Relaxed structures: InGa7PAs7

In InGa7PAs7, every In atom was replaced by Al or Sb. Each began in the structure of InGa7PAs7, and the atoms and the lattice relaxed within its symmetry.

InGa7PAs7 (Cm), relaxed in r2SCAN (VASP):
{"group": "Cm", "cell": {"a": 27.397, "b": 4.012, "c": 6.961, "beta": 104.7}, "sites": [["As", "2a", 0.0935, 0, 0.4283], ["As", "2a", 0.2138, 0.5, 0.3645], ["As", "2a", 0.2158, 0, 0.8977], ["As", "2a", 0.3438, 0.5, 0.1765], ["As", "2a", 0.3483, 0, 0.6804], ["As", "2a", 0.4696, 0, 0.1372], ["As", "2a", 0.4705, 0.5, 0.6375], ["Ga", "2a", 0.0008, 0, 0.335], ["Ga", "2a", 0.0018, 0.5, 0.8362], ["Ga", "2a", 0.1217, 0.5, 0.2788], ["Ga", "2a", 0.1225, 0, 0.7991], ["Ga", "2a", 0.2499, 0.5, 0.0837], ["Ga", "2a", 0.3764, 0, 0.0436], ["Ga", "2a", 0.3777, 0.5, 0.5413], ["In", "2a", 0.2498, 0, 0.5835], ["P", "2a", 0.092, 0.5, 0.9248]]}

InGa7PAs7 (Cm), relaxed in PBE+D4 (CP2K):
{"group": "Cm", "cell": {"a": 27.485, "b": 4.02, "c": 6.98, "beta": 104.7}, "sites": [["As", "2a", 0.0291, 0, 0.6904], ["As", "2a", 0.0305, 0.5, 0.1931], ["As", "2a", 0.1518, 0.5, 0.9833], ["As", "2a", 0.1558, 0, 0.489], ["As", "2a", 0.2845, 0.5, 0.4706], ["As", "2a", 0.2862, 0, 0.9391], ["As", "2a", 0.4064, 0.5, 0.2433], ["Ga", "2a", 0.1217, 0, 0.7856], ["Ga", "2a", 0.1238, 0.5, 0.2899], ["Ga", "2a", 0.2493, 0, 0.5857], ["Ga", "2a", 0.3782, 0.5, 0.5578], ["Ga", "2a", 0.3784, 0, 0.0379], ["Ga", "2a", 0.4985, 0, 0.8276], ["Ga", "2a", 0.4989, 0.5, 0.3267], ["In", "2a", 0.2505, 0.5, 0.0886], ["P", "2a", 0.4083, 0, 0.7434]]}

AlGa7PAs7 (Cm), relaxed in PBE+D4 (CP2K):
{"group": "Cm", "cell": {"a": 27.191, "b": 3.983, "c": 6.9, "beta": 104.61}, "sites": [["Al", "2a", 0.2517, 0.5, 0.0845], ["As", "2a", 0.0302, 0, 0.6976], ["As", "2a", 0.0313, 0.5, 0.1931], ["As", "2a", 0.1554, 0, 0.4913], ["As", "2a", 0.1579, 0.5, 0.9916], ["As", "2a", 0.2822, 0.5, 0.4498], ["As", "2a", 0.2825, 0, 0.9485], ["As", "2a", 0.407, 0.5, 0.2405], ["Ga", "2a", 0.0007, 0, 0.3314], ["Ga", "2a", 0.124, 0, 0.796], ["Ga", "2a", 0.1246, 0.5, 0.29], ["Ga", "2a", 0.2491, 0, 0.584], ["Ga", "2a", 0.3762, 0.5, 0.551], ["Ga", "2a", 0.3764, 0, 0.035], ["Ga", "2a", 0.4966, 0, 0.8292], ["P", "2a", 0.4061, 0, 0.7385]]}

SbGa7PAs7 (Cm), relaxed in r2SCAN (VASP):
{"group": "Cm", "cell": {"a": 27.446, "b": 3.976, "c": 6.899, "beta": 99.45}, "sites": [["As", "2a", 0.0263, 0, 0.6701], ["As", "2a", 0.0324, 0.5, 0.1814], ["As", "2a", 0.1484, 0.5, 0.905], ["As", "2a", 0.1586, 0, 0.4373], ["As", "2a", 0.2841, 0, 0.9694], ["As", "2a", 0.2933, 0.5, 0.5237], ["As", "2a", 0.4064, 0.5, 0.2645], ["Ga", "2a", 0.1165, 0, 0.7284], ["Ga", "2a", 0.1256, 0.5, 0.2365], ["Ga", "2a", 0.2494, 0, 0.6079], ["Ga", "2a", 0.3776, 0, 0.0691], ["Ga", "2a", 0.3829, 0.5, 0.5984], ["Ga", "2a", 0.498, 0.5, 0.3164], ["Ga", "2a", 0.4994, 0, 0.8285], ["P", "2a", 0.411, 0, 0.7724], ["Sb", "2a", 0.2423, 0.5, 0.1431]]}

SbGa7PAs7 (Cm), relaxed in PBE+D4 (CP2K):
{"group": "Cm", "cell": {"a": 27.398, "b": 3.985, "c": 6.876, "beta": 98.8}, "sites": [["As", "2a", 0.0264, 0, 0.67], ["As", "2a", 0.0328, 0.5, 0.1789], ["As", "2a", 0.1521, 0.5, 0.8904], ["As", "2a", 0.1586, 0, 0.423], ["As", "2a", 0.2836, 0, 0.978], ["As", "2a", 0.2928, 0.5, 0.5347], ["As", "2a", 0.4065, 0.5, 0.2673], ["Ga", "2a", 0.1168, 0, 0.7196], ["Ga", "2a", 0.1257, 0.5, 0.2198], ["Ga", "2a", 0.2469, 0, 0.6158], ["Ga", "2a", 0.3767, 0, 0.0733], ["Ga", "2a", 0.3832, 0.5, 0.6032], ["Ga", "2a", 0.4985, 0.5, 0.3163], ["Ga", "2a", 0.4988, 0, 0.8275], ["P", "2a", 0.4105, 0, 0.7758], ["Sb", "2a", 0.2422, 0.5, 0.1585]]}
